Relaxed structures: SrCd2As2

Films of SrCd2As2 with (0001) faces were cut to different thicknesses. Each has the bulk's composition, and bare surfaces. Indices refer to the conventional cell of the ordered crystal (P-3m1). The in-plane lattice was held at the bulk's, and all atoms relaxed.

The (0001) surface of SrCd2As2 (P-3m1), 7.3 Å film, relaxed in PBEsol (GPAW):
5
Lattice="4.433 0 0 -2.2165 3.839 0 0 0 18.4004" pbc="T T F"
Cd 2.216 1.28 6.723
As 0 2.559 7.252
Sr 0 0 9.2
As 2.216 1.28 11.149
Cd 0 2.559 11.678

The (0001) surface of SrCd2As2 (P-3m1), 14.7 Å film, relaxed in PBEsol (GPAW):
10
Lattice="4.433 0 0 -2.2165 3.839 0 0 0 25.7405" pbc="T T F"
Cd 2.216 1.28 6.717
As 0 2.559 7.248
Sr 0 0 9.201
As 2.216 1.28 11.033
Cd 0 2.559 11.9
Cd 2.216 1.28 13.841
As 0 2.559 14.707
Sr 0 0 16.539
As 2.216 1.28 18.493
Cd 0 2.559 19.023

The (0001) surface of SrCd2As2 (P-3m1), 22.0 Å film, relaxed in PBEsol (GPAW):
15
Lattice="4.433 0 0 -2.2165 3.839 0 0 0 33.0806" pbc="T T F"
Cd 2.216 1.28 6.712
As 0 2.559 7.243
Sr 0 0 9.196
As 2.216 1.28 11.029
Cd 0 2.559 11.896
Cd 2.216 1.28 13.835
As 0 2.559 14.704
Sr 0 0 16.54
As 2.216 1.28 18.376
Cd 0 2.559 19.246
Cd 2.216 1.28 21.185
As 0 2.559 22.052
Sr 0 0 23.885
As 2.216 1.28 25.838
Cd 0 2.559 26.368
